Relaxed structures: Pt4Ni4Ge3Si5

The amount of Ga in Pt4Ni4Ge3Si5 was varied, by putting it in place of one Pt atom (site 2 of 4) in cells of 32 and 16 atoms. In each cell the atoms and the lattice relaxed.

Pt4Ni4Ge3Si5 (Pm), relaxed in PBEsol:
{"group": "Pm", "cell": {"a": 5.416, "b": 3.5, "c": 11.715, "beta": 90.39}, "sites": [["Ge", "1a", 0.17, 0, 0.7115], ["Ge", "1a", 0.7001, 0, 0.5458], ["Ge", "1b", 0.3314, 0.5, 0.9634], ["Ni", "1a", 0.5049, 0, 0.8472], ["Ni", "1b", 0.0009, 0.5, 0.5959], ["Ni", "1b", 0.4958, 0.5, 0.1531], ["Ni", "1b", 0.9931, 0.5, 0.0975], ["Pt", "1a", 0.0104, 0, 0.3984], ["Pt", "1a", 0.5037, 0, 0.3363], ["Pt", "1a", 0.9875, 0, 0.9129], ["Pt", "1b", 0.4948, 0.5, 0.658], ["Si", "1a", 0.1842, 0, 0.1924], ["Si", "1a", 0.6757, 0, 0.0533], ["Si", "1b", 0.3165, 0.5, 0.4594], ["Si", "1b", 0.8061, 0.5, 0.799], ["Si", "1b", 0.8251, 0.5, 0.2759]]}

Pt4Ni4Ge3Si5 (Pm), relaxed in r2SCAN:
{"group": "Pm", "cell": {"a": 5.438, "b": 3.504, "c": 11.794, "beta": 90.4}, "sites": [["Ge", "1a", 0.1724, 0, 0.7122], ["Ge", "1a", 0.7008, 0, 0.5449], ["Ge", "1b", 0.3295, 0.5, 0.9646], ["Ni", "1a", 0.5027, 0, 0.8484], ["Ni", "1b", 0.0031, 0.5, 0.5969], ["Ni", "1b", 0.4992, 0.5, 0.1522], ["Ni", "1b", 0.9954, 0.5, 0.0991], ["Pt", "1a", 0.0083, 0, 0.3978], ["Pt", "1a", 0.5016, 0, 0.3371], ["Pt", "1a", 0.9846, 0, 0.9116], ["Pt", "1b", 0.4974, 0.5, 0.6569], ["Si", "1a", 0.184, 0, 0.1943], ["Si", "1a", 0.6745, 0, 0.0512], ["Si", "1b", 0.3152, 0.5, 0.4597], ["Si", "1b", 0.8068, 0.5, 0.7976], ["Si", "1b", 0.8244, 0.5, 0.2755]]}

Ga substituting for Pt (site 2 of 4) in Pt4Ni4Ge3Si5 (Pm), 12.5% Ga, relaxed in PBEsol:
32
Lattice="-5.3175 3.5721 -0.0088 5.3175 3.5721 0.0088 -0.0195 3.5721 -11.8008" pbc="T T T"
Si -1.743 7.144 -11.173
Si 3.544 7.144 -11.131
Ni -0.076 5.393 -10.678
Ni -0.076 8.895 -10.678
Ni 2.579 5.35 -9.993
Ni -2.738 5.367 -10.002
Si -4.324 7.144 -9.717
Si 0.965 7.144 -9.533
Si -0.986 5.456 -8.586
Si -0.986 8.832 -8.586
Pt -2.813 7.144 -7.759
Pt 2.692 7.144 -7.803
Ga 0.005 3.572 -7.306
Pt 0.007 7.144 -7.113
Si -3.628 5.259 -6.349
Si 1.689 5.458 -6.34
Ge -1.394 3.572 -5.291
Ge -1.616 7.144 -5.332
Ni 0.012 1.697 -4.68
Ni 0.012 5.447 -4.68
Pt -2.667 5.332 -4.048
Pt 2.65 5.384 -4.039
Ge 0.922 3.572 -3.445
Ge 0.919 7.144 -3.33
Si -1.021 1.761 -2.349
Si -1.021 5.384 -2.349
Ni -2.623 3.572 -1.772
Ni 2.688 3.572 -1.799
Pt -0.061 3.572 -1.076
Pt -0.068 7.144 -0.973
Ge 1.764 1.8 -0.456
Ge 1.764 5.345 -0.456

Ga substituting for Pt (site 2 of 4) in Pt4Ni4Ge3Si5 (Pm), 25% Ga, relaxed in PBEsol:
16
Lattice="0 -3.6007 0 -5.2525 0 -0.0587 -0.1288 0 -11.983" pbc="T T T"
Si -1.872 0 -11.355
Ni -0.216 -1.8 -10.88
Ni -2.853 -1.8 -10.216
Si -4.382 0 -9.903
Si -1.123 -1.8 -8.794
Pt -2.866 0 -7.892
Ga -0.118 0 -7.413
Si -3.587 -1.8 -6.405
Ge -1.404 0 -5.351
Ni -5.223 -1.8 -4.724
Pt -2.623 -1.8 -4.122
Ge -4.333 0 -3.46
Si -1.015 -1.8 -2.367
Ni -2.597 0 -1.833
Pt -0.07 0 -1.04
Ge -3.517 -1.8 -0.523

Ga substituting for Pt (site 2 of 4) in Pt4Ni4Ge3Si5 (Pm), 25% Ga, relaxed in r2SCAN (doubtful: this method may have relaxed the cell to another structure than the given one):
16
Lattice="0 -3.5073 0 -5.3028 0 -0.2995 -0.6732 0 -12.5253" pbc="T T T"
Si -2.492 0 -12.013
Ni -0.857 -1.754 -11.396
Ni -3.541 -1.754 -10.886
Si -5.144 0 -10.501
Si -1.895 -1.754 -9.349
Pt -3.618 0 -8.512
Ga -0.92 0 -7.928
Si -3.848 -1.754 -6.805
Ge -1.069 0 -5.587
Ni -5.124 -1.754 -4.922
Pt -2.494 -1.754 -4.457
Ge -4.214 0 -3.682
Si -0.993 -1.754 -2.546
Ni -2.591 0 -1.967
Pt -0.092 0 -1.085
Ge -3.614 -1.754 -0.664
